Relaxed structures: HfSn3S8

Superlattices of HfSn3S8 and HfSn3Se8 were built with (100) interfaces. Each has n planes of S and then n of Se, and n was varied. Indices refer to the conventional cell of the ordered crystal (Cm). On the hexagonal axes of the simpler crystal in which Hf and Sn aren't told apart, (100) is of the type {0001}. Each stands free: its atoms and lattice relaxed, so the two kinds of layer share one in-plane lattice. The two pure crystals are given unstrained, in the same structure.

HfSn3S8 (Cm), relaxed in optB88-vdW (CP2K):
{"group": "Cm", "cell": {"a": 24.202, "b": 3.715, "c": 6.493, "beta": 104.91}, "sites": [["Hf", "2a", 0.3129, 0, 0.6468], ["S", "2a", 0.1264, 0, 0.4563], ["S", "2a", 0.1265, 0.5, 0.9577], ["S", "2a", 0.2498, 0, 0.2548], ["S", "2a", 0.2503, 0.5, 0.7402], ["S", "2a", 0.3747, 0.5, 0.552], ["S", "2a", 0.3754, 0, 0.0374], ["S", "2a", 0.4982, 0.5, 0.0003], ["S", "2a", 0.4985, 0, 0.5014], ["Sn", "2a", 0.0623, 0.5, 0.2291], ["Sn", "2a", 0.0626, 0, 0.7288], ["Sn", "2a", 0.3123, 0.5, 0.1451]]}

HfSn3Se4S4 (Cm), 2 + 2 superlattice, relaxed in optB88-vdW (CP2K):
{"group": "Cm", "cell": {"a": 24.921, "b": 3.801, "c": 6.675, "beta": 104.96}, "sites": [["Hf", "2a", 0.2044, 0.5, 0.3728], ["S", "2a", 0.2516, 0.5, 0.7577], ["S", "2a", 0.2547, 0, 0.2592], ["S", "2a", 0.3696, 0, 0.0384], ["S", "2a", 0.3699, 0.5, 0.5414], ["Se", "2a", 0.1269, 0.5, 0.9836], ["Se", "2a", 0.1287, 0, 0.4362], ["Se", "2a", 0.4988, 0, 0.4969], ["Se", "2a", 0.499, 0.5, 0.9983], ["Sn", "2a", 0.1843, 0, 0.8356], ["Sn", "2a", 0.4308, 0.5, 0.2649], ["Sn", "2a", 0.4314, 0, 0.7652]]}

HfSn3Se4S4 (Pm), 4 + 4 superlattice, relaxed in PBE+D3(BJ) (VASP):
{"group": "Pm", "cell": {"a": 6.512, "b": 3.716, "c": 23.859, "beta": 90.44}, "sites": [["Hf", "1a", 0.6694, 0, 0.2947], ["Hf", "1b", 0.1617, 0.5, 0.8295], ["S", "1a", 0.0074, 0, 0.2443], ["S", "1a", 0.3342, 0, 0.8822], ["S", "1a", 0.6687, 0, 0.1236], ["S", "1a", 0.9979, 0, 0.0016], ["S", "1b", 0.1664, 0.5, 0.1238], ["S", "1b", 0.4957, 0.5, 0.2423], ["S", "1b", 0.4971, 0.5, 0.0021], ["S", "1b", 0.8253, 0.5, 0.8804], ["Se", "1a", 0.0018, 0, 0.4943], ["Se", "1a", 0.0178, 0, 0.7551], ["Se", "1a", 0.3544, 0, 0.3713], ["Se", "1a", 0.6695, 0, 0.6311], ["Se", "1b", 0.1695, 0.5, 0.631], ["Se", "1b", 0.4782, 0.5, 0.7533], ["Se", "1b", 0.502, 0.5, 0.4944], ["Se", "1b", 0.8143, 0.5, 0.369], ["Sn", "1a", 0.3324, 0, 0.0631], ["Sn", "1a", 0.3354, 0, 0.5628], ["Sn", "1a", 0.6726, 0, 0.815], ["Sn", "1b", 0.1599, 0.5, 0.3097], ["Sn", "1b", 0.8326, 0.5, 0.0626], ["Sn", "1b", 0.8358, 0.5, 0.5627]]}

HfSn3Se4S4 (Pm), 4 + 4 superlattice, relaxed in optB88-vdW (CP2K):
{"group": "Pm", "cell": {"a": 6.666, "b": 3.794, "c": 24.203, "beta": 90.6}, "sites": [["Hf", "1a", 0.6654, 0, 0.2898], ["Hf", "1b", 0.1657, 0.5, 0.833], ["S", "1a", 0.0023, 0, 0.2426], ["S", "1a", 0.3271, 0, 0.8844], ["S", "1a", 0.6698, 0, 0.1237], ["S", "1a", 0.9968, 0, 0.002], ["S", "1b", 0.167, 0.5, 0.1241], ["S", "1b", 0.4962, 0.5, 0.0026], ["S", "1b", 0.5008, 0.5, 0.2395], ["S", "1b", 0.8317, 0.5, 0.8821], ["Se", "1a", 0.0016, 0, 0.4948], ["Se", "1a", 0.0232, 0, 0.7584], ["Se", "1a", 0.3562, 0, 0.3671], ["Se", "1a", 0.6708, 0, 0.6307], ["Se", "1b", 0.1705, 0.5, 0.6306], ["Se", "1b", 0.4781, 0.5, 0.7573], ["Se", "1b", 0.5012, 0.5, 0.495], ["Se", "1b", 0.8068, 0.5, 0.3651], ["Sn", "1a", 0.3324, 0, 0.0635], ["Sn", "1a", 0.3356, 0, 0.5629], ["Sn", "1a", 0.6816, 0, 0.8161], ["Sn", "1b", 0.1505, 0.5, 0.3093], ["Sn", "1b", 0.8327, 0.5, 0.0629], ["Sn", "1b", 0.836, 0.5, 0.5627]]}

HfSn3Se8 (Cm), relaxed in optB88-vdW (CP2K):
{"group": "Cm", "cell": {"a": 25.58, "b": 3.886, "c": 6.81, "beta": 104.74}, "sites": [["Hf", "2a", 0.1869, 0.5, 0.3517], ["Se", "2a", 0.0027, 0.5, 0.501], ["Se", "2a", 0.003, 0, 0.002], ["Se", "2a", 0.1234, 0.5, 0.966], ["Se", "2a", 0.1242, 0, 0.4461], ["Se", "2a", 0.251, 0, 0.2614], ["Se", "2a", 0.2517, 0.5, 0.7385], ["Se", "2a", 0.372, 0, 0.0419], ["Se", "2a", 0.3723, 0.5, 0.5432], ["Sn", "2a", 0.1881, 0, 0.8547], ["Sn", "2a", 0.4373, 0.5, 0.2718], ["Sn", "2a", 0.4375, 0, 0.7717]]}
